Relaxed structures: MgZnSe2

Films of MgZnSe2 with (11-20) faces were cut to different thicknesses. Each has the bulk's composition, and bare surfaces. Indices refer to the conventional cell of the ordered crystal (R3m). On the cubic axes of the simpler crystal in which Mg and Zn aren't told apart, (11-20) is of the type {110}. The in-plane lattice was held at the bulk's, and all atoms relaxed.

The (11-20) surface of MgZnSe2 (R3m), 6.2 Å film, relaxed in PBE (GPAW):
12
Lattice="7.1915 -0.0009 0 -2.3855 6.7672 0 0 0 17.1455" pbc="T T F"
Se -1.25 5.892 6.318
Se 3.627 2.594 6.414
Mg 1.332 1.589 6.809
Zn 3.835 4.938 6.966
Zn 4.594 1.826 8.573
Se -0.195 2.597 8.573
Mg -0.158 5.182 8.573
Se 2.325 6.043 8.573
Zn 3.835 4.938 10.179
Mg 1.332 1.589 10.337
Se 3.627 2.594 10.731
Se -1.25 5.892 10.827
